Computed properties of LiLaSb2 (P4/nmm)

The starting structure is that of LiLaBi2 (P4/nmm), with Bi replaced by Sb.

Method
VASP relaxed the cell in PBEsol, with PBE PAW potentials (Li_sv, Sb, La), a 520 eV cutoff, Gaussian smearing of 0.1 eV. A copy was also relaxed with the machine-learned potential SevenNet-0.

Computing times, on virtual CPUs of a shared server
Method | k-points | One run
PBEsol (VASP) | 9×9×4 | 4.5 min on 1 CPU
SevenNet-0 | n/a | under 1 s on 1 CPU
One run is the wall time to compute the 8-atom cell from scratch, at fixed geometry with those k-points, plus any analysis of its bands, orbitals and charges, which differs between methods.

The density of states is a broadened average over interpolated bands, and can be 20% or more from the value at the Fermi level itself. The orbitals' densities at the program's own Fermi level add up to more than the PBEsol density of states. Two such values in three are over 10% too low, and some by half.

Structure
The crystal is tetragonal (P4/nmm). Its primitive cell in JSON:
{"lattice_angstrom": [[4.3413, 0.0, 0.0], [0.0, 4.3413, 0.0], [0.0, 0.0, 10.8656]], "species": ["Li", "Li", "Sb", "Sb", "Sb", "Sb", "La", "La"], "fractional": [[0.0, 0.0, 0.0], [0.5, 0.5, 0.0], [0.0, 0.5, 0.8392], [0.5, 0.0, 0.1608], [0.0, 0.0, 0.5], [0.5, 0.5, 0.5], [0.0, 0.5, 0.2622], [0.5, 0.0, 0.7378]]}

Properties
Property | PBEsol | SevenNet-0
Formation energy (eV/atom) | −0.929 | −0.924
Volume per atom (Å³) | 25.60 | 26.67
Bulk modulus (GPa) | n/a | 50
Density of states at E_F (states/eV per atom) | 0.24 | n/a

It has no band gap in PBEsol, and the states at the Fermi level are mainly Sb p. With 12×12×5 k-points in place of 9×9×4, PBEsol gives a density of states at E_F of 0.28 states/eV per atom.

Stability
At 0 K, SevenNet-0 finds no imaginary vibration in a supercell of 32 atoms.